Computed properties of ZnSiCl6 (P3)

ZnSiCl6 was built from ZnSnCl6 (R-3; itself made from AlH3 by substitution) by replacing Sn by Si, then rearranging the Zn and Si atoms into a pattern of space group P3.

r2SCAN: meta-GGA DFT (VASP), gave the structure
PBE: plane-wave DFT (VASP), relaxed for itself

Computing times, on virtual CPUs of a shared server
Method | k-points | One run
r2SCAN (VASP) | 4×4×1 | not given
r2SCAN (GPAW) | 4×4×1 | 27 min on 8 CPUs
PBE (VASP) | 4×4×1 | not given
revTPSS (VASP) | 4×4×1 | not given
One run is the wall time to compute the 24-atom cell from scratch, at fixed geometry with those k-points, plus any analysis of its bands, orbitals and charges, which differs between methods.

An atom moved by 1.9 Å as the cell relaxed, so its bonds may not be those that it was built with. A machine-learned potential finds that this structure, once disturbed, distorts and gains at least 265 meV per atom.

data_ZnSiCl6
_symmetry_space_group_name_H-M 'P3'
_symmetry_Int_Tables_number 143
_cell_length_a 6.066
_cell_length_b 6.066
_cell_length_c 16.626
_cell_angle_alpha 90
_cell_angle_beta 90
_cell_angle_gamma 120
loop_
_atom_site_label
_atom_site_fract_x
_atom_site_fract_y
_atom_site_fract_z
Cl1 0.0244 0.3712 0.4169
Cl2 0.0051 0.3082 0.7344
Cl3 0.3242 0.0336 0.1063
Cl4 0.306 0.2986 0.5826
Cl5 0.3172 0.3431 0.909
Cl6 0.316 0.3513 0.2658
Zn1 0.6667 0.3333 0.4981
Zn2 0.3333 0.6667 0.823
Si1 0 0 0.1505
Zn3 0.6667 0.3333 0.8891
Si2 0.3333 0.6667 0.339
Si3 0 0 0.658

At 0 K, the machine-learned potential PET-MAD-S 1.6 finds it unstable, with imaginary vibration at the zone centre (down to 93i cm⁻¹). In r2SCAN another ordering, of space group P-3, lies 34 meV/atom lower.

Property | Method and value
Band gap (eV) | r2SCAN gives 2.21, PBE gives 1.76
Formation energy (eV/atom) | r2SCAN gives −1.099, PBE gives −0.922
Volume per atom (Å³) | r2SCAN gives 22.08, PBE gives 23.91
Harmonic-mean electron mass (m_e) | r2SCAN gives 1.428, PBE gives 1.486

In r2SCAN the gap is direct in this ordered cell; the valence edge is mainly Cl p; the conduction edge is mainly Cl p and Si s.